Magnetic moments of LuTiNi11 (Imm2)

The starting structure is that of ErTiFe11 (Imm2), with Fe replaced by Ni, and Er replaced by Lu.

Method
VASP relaxed the atoms and the lattice in PBE, with PBE PAW potentials (Ti_pv, Ni_pv, Lu_3), a 520 eV cutoff, Gaussian smearing of 0.1 eV and 6×6×6 k-points along the computed cell's own vectors. The spins are collinear and spin–orbit coupling is left out, so no moment has an orbital part. An atom's moment is the part within a sphere round it, so the atoms' moments needn't add up to the cell's. In a test, a search of spin orders like the one below ended with antiparallel spins for three in four known antiferromagnets, and with parallel ones for seven in eight ferromagnets.

Computing times, on virtual CPUs of a shared Intel Xeon server
Method | k-points | Work | Runs | Total CPU time
PBE (VASP) | 6×6×6 | 1 cell of 13 atoms, relaxed | 5 | 17 h
A total includes any relaxation, mostly from another method's geometry, and further runs for band edges, spin states, other properties or references, whose cells and meshes can differ.

The PBE formation energy is against the pure elements, each relaxed by the same method, and has no fitted corrections. In a test on known compounds, such values lay typically 0.05 eV per atom from measured enthalpies, and over 0.18 in one case of ten. It doesn't show whether the crystal is stable against other compounds.

Structure
The crystal is orthorhombic (Imm2). Its 13-atom cell in POSCAR format:
LuTiNi11
1.0
-2.3322 4.0997 4.1327
2.3322 -4.0997 4.1327
2.3322 4.0997 -4.1327
Ti Ni Lu
1 11 1
Direct
0.3782 0.3782 0
0.7717 0.2717 0.5
0.2272 0.7272 0.5
0.2038 0.4987 0.7051
0.7936 0.4987 0.2949
0.4952 0.9982 0.9996
0.4952 0.4956 0.497
0.9986 0.9982 0.503
0.9986 0.4956 0.0004
0.6486 0.6486 0
0.6481 0.999 0.6491
0.35 0.999 0.3509
0.9911 0.9911 0

Spin moments in μB, in the same order of atoms:
PBE: −0.08 0.20 0.20 0.17 0.17 0.19 0.19 0.19 0.19 0.05 0.19 0.19 −0.04

Results
Property | Method and value
Net spin moment of the 13-atom cell | PBE gives 1.67 μB
Formation energy | PBE gives −0.262 eV/atom
Volume | PBE gives 12.16 Å³ per atom

In PBE the state given has parallel spins, and no gap or one of under 0.1 eV. Its spins started with sizes of 1.5 μB on Ni. The crystal was first relaxed from a start with parallel spins, and two other patterns of signs were then tried at that geometry. The first state is the one given. The nearest other had no atom with a moment of 0.1 μB or more, with a net moment of 0.00 μB for this cell, and lay 1 meV per atom of Ni above it. So small a difference leaves the true order open. The relaxation kept the symmetry of the atoms and their starting spins. Any distortions of under 0.02 Å were then averaged out.